Relaxed structures: HfTiZn2

One point defect at a time was put into HfTiZn2: Zn vacancy; Hf vacancy. The perfect cell has 32 atoms. Its lattice was held, and the atoms relaxed.

A neutral Zn vacancy in HfTiZn2 (Fm-3m), 32-atom cell, relaxed in r2SCAN:
{"group": "F-43m", "cell": {"a": 12.821}, "sites": [["Hf", "16e", 0.1162, 0.1162, 0.1162], ["Hf", "16e", 0.126, 0.126, 0.626], ["Ti", "16e", 0.1243, 0.3757, 0.6243], ["Ti", "16e", 0.1265, 0.1265, 0.3735], ["Zn", "4b", 0, 0, 0.5], ["Zn", "4c", 0.25, 0.25, 0.25], ["Zn", "4d", 0.25, 0.25, 0.75], ["Zn", "24f", 0, 0, 0.2521], ["Zn", "24g", 0.0041, 0.25, 0.25]]}

A neutral Zn vacancy in HfTiZn2 (Fm-3m), 32-atom cell, relaxed in PBEsol:
{"group": "F-43m", "cell": {"a": 12.732}, "sites": [["Hf", "16e", 0.1159, 0.1159, 0.1159], ["Hf", "16e", 0.1264, 0.1264, 0.6264], ["Ti", "16e", 0.1239, 0.1239, 0.8761], ["Ti", "16e", 0.1265, 0.1265, 0.3735], ["Zn", "4b", 0, 0, 0.5], ["Zn", "4c", 0.25, 0.25, 0.25], ["Zn", "4d", 0.25, 0.25, 0.75], ["Zn", "24f", 0, 0, 0.2528], ["Zn", "24g", 0.0044, 0.25, 0.25]]}

A neutral Zn vacancy in HfTiZn2 (Fm-3m), 32-atom cell, relaxed in r2SCAN+SOC:
{"group": "F-43m", "cell": {"a": 12.814}, "sites": [["Hf", "16e", 0.1162, 0.1162, 0.1162], ["Hf", "16e", 0.126, 0.126, 0.626], ["Ti", "16e", 0.1243, 0.1243, 0.8757], ["Ti", "16e", 0.1265, 0.1265, 0.3735], ["Zn", "4b", 0, 0, 0.5], ["Zn", "4c", 0.25, 0.25, 0.25], ["Zn", "4d", 0.25, 0.25, 0.75], ["Zn", "24f", 0, 0, 0.2521], ["Zn", "24g", 0.0041, 0.25, 0.25]]}

A neutral Hf vacancy in HfTiZn2 (Fm-3m), 32-atom cell, relaxed in r2SCAN:
{"group": "Fm-3m", "cell": {"a": 12.821}, "sites": [["Hf", "4b", 0, 0, 0.5], ["Hf", "24d", 0, 0.25, 0.25], ["Ti", "8c", 0.25, 0.25, 0.25], ["Ti", "24e", 0, 0, 0.2535], ["Zn", "32f", 0.1127, 0.1127, 0.1127], ["Zn", "32f", 0.126, 0.126, 0.374]]}

A neutral Hf vacancy in HfTiZn2 (Fm-3m), 32-atom cell, relaxed in PBEsol:
{"group": "Fm-3m", "cell": {"a": 12.732}, "sites": [["Hf", "4b", 0, 0, 0.5], ["Hf", "24d", 0, 0.25, 0.25], ["Ti", "8c", 0.25, 0.25, 0.25], ["Ti", "24e", 0, 0, 0.2546], ["Zn", "32f", 0.1115, 0.1115, 0.1115], ["Zn", "32f", 0.1262, 0.1262, 0.3738]]}

A neutral Hf vacancy in HfTiZn2 (Fm-3m), 32-atom cell, relaxed in r2SCAN+SOC:
{"group": "Fm-3m", "cell": {"a": 12.814}, "sites": [["Hf", "4b", 0, 0, 0.5], ["Hf", "24d", 0, 0.25, 0.25], ["Ti", "8c", 0.25, 0.25, 0.25], ["Ti", "24e", 0, 0, 0.2535], ["Zn", "32f", 0.1128, 0.1128, 0.1128], ["Zn", "32f", 0.126, 0.126, 0.374]]}
